Crystal record: Hf5IrGa2 (I4/mmm)

This crystal was derived from Ti5IrGa2 (I4/mmm) by replacing Ti by Hf.

Method
Our DFT code relaxed the cell in r2SCAN, with our DFT code's soft PAW datasets, plane waves to 500 eV, Gaussian smearing of 0.1 eV. A copy was also relaxed with the hybrid HSE06 (our DFT code) and PBEsol (our DFT code).

Computing times, on virtual CPUs of a shared Intel Xeon server
Method | k-points | One run
r2SCAN (our DFT code) | 8×8×8 | 2.4 min on 1 CPU
r2SCAN (VASP) | 8×8×8 | not given
PBEsol (our DFT code) | 8×8×8 | 92 s on 1 CPU
MS-B86bl (VASP) | 8×8×8 | not given
r2SCAN+SOC (our DFT code) | 8×8×8 | 2 min on 2 CPUs
HSE06 (our DFT code) | 7×7×7 | 49 s on 12 CPUs
One run is the wall time to compute the 8-atom cell from scratch, at fixed geometry with those k-points, plus any analysis of its bands, orbitals and charges, which differs between methods.

HSE06 tends to make a metal's bands too wide and its moments too large, so a GGA is often nearer to measurement. The density of states is a broadened average over interpolated bands, and can be 20% or more from the value at the Fermi level itself.

Structure
The crystal is tetragonal (I4/mmm). Its primitive cell in extended XYZ format, in Å:
8
Lattice="0 -4.8279 0 -4.8279 0 0 2.414 -2.414 -6.3825" pbc="T T T"
Hf 0 0 0
Hf -2.414 -4.828 -4.801
Hf 0 -2.414 -1.582
Hf 0 -2.414 -4.801
Hf -2.414 -4.828 -1.582
Ga -2.414 -2.414 -3.284
Ga 0 -4.828 -3.098
Ir -2.414 -2.414 0

Properties
Property | Method and value
Formation energy (eV/atom) | r2SCAN gives −0.402, HSE06 gives −0.383, PBEsol gives −0.399
Volume per atom (Å³) | r2SCAN gives 18.60, HSE06 gives 18.78, PBEsol gives 18.16
Bulk modulus (GPa) | r2SCAN gives 135, HSE06 gives 133, PBEsol gives 138
Density of states at E_F (states/eV per atom) | r2SCAN gives 0.68, HSE06 gives 0.48, PBEsol gives 0.73
Shear modulus (GPa) | r2SCAN gives 53, HSE06 gives 56, PBEsol gives 52

It has no band gap in r2SCAN, and the states at the Fermi level are mainly Hf d. It has none in HSE06 either. The machine-learned potential MACE-MPA-0 disagrees on the shear modulus, giving 33 GPa.

Stability
At 0 K, PBEsol finds no imaginary vibration at the zone centre, though the machine-learned potential MACE-MPA-0 finds a vibration that is very soft or unstable.